Crystal record: VInPF6 (P3)

VInPF6 was built from VInSbF6 (P3) by replacing Sb by P.

The geometry is from r2SCAN (our DFT code, 500 eV cutoff) under symmetry constraints. Values from the hybrid HSE06 (our DFT code) and PBEsol (our DFT code) follow a separate relaxation.

Computing times, on virtual CPUs of a shared AMD EPYC server
Method | k-points | One run
r2SCAN (our DFT code) | 5×5×5 | 83 s on 1 CPU
PBEsol (our DFT code) | 5×5×5 | 66 s on 1 CPU
mBJ (VASP) | 5×5×5 | not given
TASK (VASP) | 5×5×5 | not given
HSE06 (our DFT code) | 3×3×3 | 56 s on 2 CPUs
N12-SX (VASP) | 3×3×3 | not given
PBEsol+DMFT (w2dynamics) | 6×6×6 | not given
One run is the wall time to compute the 9-atom cell from scratch, at fixed geometry with those k-points, plus any analysis of its bands, orbitals and charges, which differs between methods. Semilocal runs correct the energies, forces and stresses of HSE06 (our DFT code) for a coarse k-mesh, and a single run's time leaves them out. DMFT's k-points and times are for primitive cells, which can have fewer atoms, and one run covers its bands and all the iterations of its loop.

An atom moved by 1.0 Å as the cell relaxed, so its bonds may not be those that it was built with. The cell's proportions changed by 40% as it relaxed. Relaxed with PBEsol (GPAW) in place of PBEsol (our DFT code), this cell has proportions that differ by 5%, so its geometry is uncertain. The formation energy's elemental references include orthorhombic P. The HSE06 k-mesh is coarse, which can put its gap about 0.05 eV off. Bulk VInPF6 was computed with parallel spins. At its relaxed geometry under PBEsol, the lower of two antiparallel starts ends within 15 meV per magnetic atom, so the true order is left open.

The crystal is trigonal (P3). Its primitive cell in POSCAR format:
VInPF6
1.0
-2.8833 -4.994 0
5.7666 0 0
0 0 6.5314
F V In P
6 1 1 1
Direct
0.0862 0.7584 0.3306
0.2416 0.3278 0.3306
0.6722 0.9138 0.3306
0.469 0.0725 0.6215
0.9275 0.3965 0.6215
0.6035 0.531 0.6215
0.3333 0.6667 0.4675
0 0 0.097
0.6667 0.3333 0.4848

At 0 K, r2SCAN finds no imaginary vibration at the zone centre.

Band gap (eV): r2SCAN gives 2.22, HSE06 gives 3.62, PBEsol gives 1.29
Formation energy (eV/atom): r2SCAN gives −2.347, HSE06 gives −2.382, PBEsol gives −2.044
Spin moment per atom (μB): r2SCAN gives 0.33, HSE06 gives 0.33, PBEsol gives 0.33
Volume per atom (Å³): r2SCAN gives 20.90, HSE06 gives 23.61, PBEsol gives 20.68
Bulk modulus (GPa): PBEsol gives 5

In r2SCAN the valence edge is mainly V d. In GPAW, PBEsol gives a volume per atom of 19.48 Å³ (while in our DFT code it gives 20.68 Å³). The machine-learned potential MACE-MPA-0 has no result, as it relaxes the crystal to another structure. Dynamical mean-field theory (PBEsol+DMFT in w2dynamics; U = 5.8 eV and J = 0.64 eV on V d; a static U of 12 eV on F p and 2 eV on P p) describes the paramagnet at 600 K. Such results depend on U and J, and a gap is typically 0.6 eV off. The paramagnet is an insulator, whose states are 30% V d just below the gap and 1% just above. It has a gap of about 3.6 eV and unscreened d moments of up to 3.0 μB.